Crystal record: CaAsP (Pm)

This crystal was built from CaAs2 (P21/m) by replacing 50% of the As by P in an ordered pattern.

How was it computed?
We optimised the atoms and lattice with plane-wave r2SCAN in our DFT code, keeping the symmetry. We then ran RPA@r2SCAN (VASP) on the result. For comparison we relaxed it with PBEsol (our DFT code) and the machine-learned potential PET-OMat-S.

Computing times, on virtual CPUs of a shared AMD EPYC server
Method | k-points | One run
r2SCAN (our DFT code) | 9×10×5 | 2 min on 1 CPU
r2SCAN (GPAW) | 9×10×5 | not given
PBEsol (our DFT code) | 9×10×5 | 50 s on 1 CPU
MS-B86bl (VASP) | 9×10×5 | not given
r2SCAN+SOC (our DFT code) | 9×10×5 | 2.1 min on 2 CPUs
HSE06 (our DFT code) | 9×10×5 | 1.8 min on 6 CPUs
RPA@r2SCAN (VASP) | n/a | not given
PET-OMat-S | n/a | under 1 s on 1 CPU
One run is the wall time to compute the 6-atom cell from scratch, at fixed geometry with those k-points, plus any analysis of its bands, orbitals and charges, which differs between methods. The RPA's time for a cell covers about twenty starts of its program, on the primitive cell and several k-meshes, which count as one run.

The formation energy's elemental references include orthorhombic P. The RPA's numerical error is about 5 meV per atom in a crystal with a clear gap and 15 in one without, or at times three times that, so it doesn't resolve smaller differences.

What does the calculation predict?
Method | Formation energy (eV/atom) | Volume per atom (Å³) | Bulk modulus (GPa)
r2SCAN | −0.839 | 21.80 | n/a
PBEsol | −0.748 | 20.72 | n/a
RPA@r2SCAN | −0.770 | n/a | n/a
PET-OMat-S | −0.714 | 21.83 | 49

It has no band gap in r2SCAN.

What is known of its stability?
At 0 K, PET-OMat-S finds no imaginary vibration in a supercell of 24 atoms.

Where are the atoms?
{"space_group": "Pm (No. 6)", "abc_angstrom": [4.376, 3.628, 8.504], "angles": [90, 104.3, 90], "sites": [["Ca", "1b", 0.0529, 0.5, 0.2249], ["Ca", "1a", 0.9489, 0, 0.7705], ["As", "1b", 0.4979, 0.5, 0.9084], ["P", "1a", 0.5042, 0, 0.0961], ["As", "1b", 0.6621, 0.5, 0.4808], ["P", "1a", 0.334, 0, 0.5193]]}